Relaxed structures: Ba2Pd3AuSn4

One point defect at a time was put into Ba2Pd3AuSn4: Sn vacancy (site 2 of 3); Pd interstitial; B interstitial. The perfect cell has 30 atoms. Its lattice was held, and the atoms relaxed.

Ba2Pd3AuSn4 (P-4m2), relaxed in r2SCAN:
{"group": "P-4m2", "cell": {"a": 4.782, "c": 10.885}, "sites": [["Au", "1b", 0.5, 0.5, 0], ["Ba", "2g", 0, 0.5, 0.7522], ["Pd", "1a", 0, 0, 0], ["Pd", "2g", 0, 0.5, 0.3757], ["Sn", "1c", 0.5, 0.5, 0.5], ["Sn", "1d", 0, 0, 0.5], ["Sn", "2g", 0, 0.5, 0.1246]]}

Ba2Pd3AuSn4 (P-4m2), relaxed in PBEsol:
{"group": "P-4m2", "cell": {"a": 4.729, "c": 10.78}, "sites": [["Au", "1b", 0.5, 0.5, 0], ["Ba", "2g", 0, 0.5, 0.7521], ["Pd", "1a", 0, 0, 0], ["Pd", "2g", 0, 0.5, 0.375], ["Sn", "1c", 0.5, 0.5, 0.5], ["Sn", "1d", 0, 0, 0.5], ["Sn", "2g", 0, 0.5, 0.1261]]}

A neutral Sn vacancy (site 2 of 3) in Ba2Pd3AuSn4 (P-4m2), 30-atom cell, relaxed in r2SCAN:
{"group": "C222", "cell": {"a": 6.762, "b": 20.286, "c": 10.885}, "sites": [["Au", "2b", 0, 0.5, 0], ["Au", "4g", 0, 0.1583, 0], ["Ba", "4k", 0.25, 0.25, 0.7621], ["Ba", "8l", 0.2463, 0.0832, 0.2578], ["Pd", "2a", 0, 0, 0], ["Pd", "4g", 0, 0.3417, 0], ["Pd", "4k", 0.25, 0.25, 0.3625], ["Pd", "8l", 0.2364, 0.4106, 0.6201], ["Sn", "2c", 0, 0.5, 0.5], ["Sn", "4h", 0, 0.1684, 0.5], ["Sn", "4h", 0, 0.3249, 0.5], ["Sn", "4k", 0.25, 0.25, 0.1113], ["Sn", "8l", 0.2492, 0.0786, 0.8676]]}

A neutral Sn vacancy (site 2 of 3) in Ba2Pd3AuSn4 (P-4m2), 30-atom cell, relaxed in PBEsol:
{"group": "C222", "cell": {"a": 6.687, "b": 20.061, "c": 10.78}, "sites": [["Au", "2b", 0, 0.5, 0], ["Au", "4g", 0, 0.1575, 0], ["Ba", "4k", 0.25, 0.25, 0.7618], ["Ba", "8l", 0.2465, 0.0835, 0.2578], ["Pd", "2a", 0, 0, 0], ["Pd", "4g", 0, 0.3425, 0], ["Pd", "4k", 0.25, 0.25, 0.3618], ["Pd", "8l", 0.2395, 0.4117, 0.6192], ["Sn", "2c", 0, 0.5, 0.5], ["Sn", "4h", 0, 0.1684, 0.5], ["Sn", "4h", 0, 0.3257, 0.5], ["Sn", "4k", 0.25, 0.25, 0.1112], ["Sn", "8l", 0.2493, 0.0783, 0.8655]]}

A neutral Pd interstitial in Ba2Pd3AuSn4 (P-4m2), 30-atom cell, relaxed in r2SCAN:
31
Lattice="4.7815 4.7815 0 -9.563 4.7815 0 0 0 10.8854" pbc="T T T"
Pd -4.637 4.842 0.004
Pd 0.218 4.795 0.015
Au -2.62 7.129 0.046
Au -2.457 2.313 0.051
Au 2.245 2.371 0.092
Sn -2.222 4.742 1.302
Sn 2.532 4.738 1.428
Sn -7.087 4.758 1.352
Ba -4.757 2.401 2.64
Ba 0.04 2.377 2.718
Ba -4.768 7.142 2.702
Pd -2.383 4.795 3.986
Pd -7.134 4.748 4.091
Pd 2.383 4.794 4.139
Sn -2.438 2.471 5.349
Sn -9.544 4.772 5.414
Sn -4.755 4.76 5.429
Sn -0.036 4.82 5.418
Sn -2.391 7.113 5.373
Sn -7.18 7.154 5.41
Pd -0.107 2.424 6.713
Pd -4.747 7.152 6.758
Pd -0.032 7.182 6.818
Pd 2.31 2.4 8.077
Ba 2.354 5.168 8.142
Ba -7.201 4.415 8.198
Ba -2.431 4.79 8.223
Sn -0.024 2.451 9.511
Sn -4.984 7.202 9.535
Sn -0.1 7.183 9.663
Pd -9.46 4.825 10.867

A neutral Pd interstitial in Ba2Pd3AuSn4 (P-4m2), 30-atom cell, relaxed in PBEsol:
31
Lattice="4.7285 4.7285 0 -9.4571 4.7285 0 0 0 10.7797" pbc="T T T"
Au -2.43 2.262 0.048
Pd 0.24 4.748 0.015
Pd -4.561 4.794 0.004
Au -2.594 7.031 0.044
Au 2.193 2.339 0.088
Sn -6.991 4.694 1.339
Sn -2.169 4.668 1.299
Sn 2.523 4.67 1.437
Ba -4.701 2.373 2.612
Ba 0.045 2.344 2.701
Ba -4.705 7.054 2.675
Pd -2.362 4.748 3.944
Pd -7.057 4.692 4.027
Pd 2.357 4.739 4.095
Sn -2.421 2.441 5.293
Sn -2.363 7.045 5.327
Sn -7.096 7.069 5.344
Sn -4.713 4.71 5.378
Sn -0.037 4.77 5.365
Sn -4.706 9.443 5.363
Pd -0.115 2.396 6.649
Pd -4.693 7.075 6.714
Pd -0.034 7.107 6.777
Pd 2.273 2.375 7.995
Ba -7.126 4.365 8.133
Ba -2.418 4.746 8.135
Ba 2.325 5.117 8.054
Sn -0.056 2.451 9.395
Sn -4.937 7.14 9.446
Sn -0.105 7.106 9.554
Pd -9.351 4.802 10.764

A neutral B interstitial in Ba2Pd3AuSn4 (P-4m2), 30-atom cell, relaxed in r2SCAN:
31
Lattice="4.7815 4.7815 0 -9.563 4.7815 0 0 0 10.8854" pbc="T T T"
Pd -0.203 4.772 0.02
Pd -4.891 9.444 0.002
Au 2.531 2.535 0.103
Pd -4.774 4.615 0.051
Au -2.243 7.106 0.072
Sn -7.176 4.809 1.272
Sn 2.209 4.942 1.283
Sn -2.47 4.833 1.56
Ba -0.073 2.377 2.592
Ba -4.74 7.229 2.628
Ba -4.824 2.417 2.815
Pd -7.236 4.706 4.006
Pd 2.415 4.913 3.99
Pd -2.402 4.788 4.248
Sn 2.376 2.424 4.956
Sn -2.247 2.386 5.522
Sn 0.065 4.738 5.466
Sn -4.866 4.804 5.469
Sn 4.77 4.782 5.489
Sn -2.54 7.186 5.525
Pd 0.005 7.159 6.731
Pd 0.42 2.371 6.942
Pd -5.183 7.153 6.924
B -7.161 7.145 7.302
Ba -2.363 4.758 8.141
Ba 2.473 5.01 8.337
Ba -7.216 4.511 8.352
Sn 0.05 7.106 9.486
Sn -4.735 6.97 9.625
Sn 0.123 2.391 9.676
Au -2.382 2.626 10.881

A neutral B interstitial in Ba2Pd3AuSn4 (P-4m2), 30-atom cell, relaxed in PBEsol:
31
Lattice="4.7285 4.7285 0 -9.4571 4.7285 0 0 0 10.7797" pbc="T T T"
Au -2.364 2.561 0.018
Pd -4.609 4.694 0.036
Pd -0.185 4.756 0.027
Au -2.33 6.911 0.027
Au -7.039 7.111 0.108
Sn -7.022 4.653 1.263
Sn 2.228 4.825 1.264
Sn -2.394 4.732 1.612
Ba -0.048 2.318 2.582
Ba -4.696 7.141 2.597
Ba -0.017 7.095 2.771
Pd -7.141 4.617 3.947
Pd 2.397 4.843 3.944
Pd -2.368 4.727 4.239
Sn 2.352 2.365 4.919
Sn -0.007 0.004 5.428
Sn -4.816 4.746 5.414
Sn 0.079 4.708 5.414
Sn -2.231 2.349 5.486
Sn -2.505 7.105 5.487
Pd -0.001 7.092 6.707
Pd 0.375 2.359 6.833
Pd -5.113 7.1 6.818
B 2.36 2.367 7.287
Ba -2.355 4.722 8.058
Ba -7.131 4.487 8.267
Ba 2.411 4.973 8.272
Sn -4.717 2.364 9.43
Sn 0.088 2.42 9.514
Sn -4.758 7.008 9.478
Pd 4.688 4.704 10.767
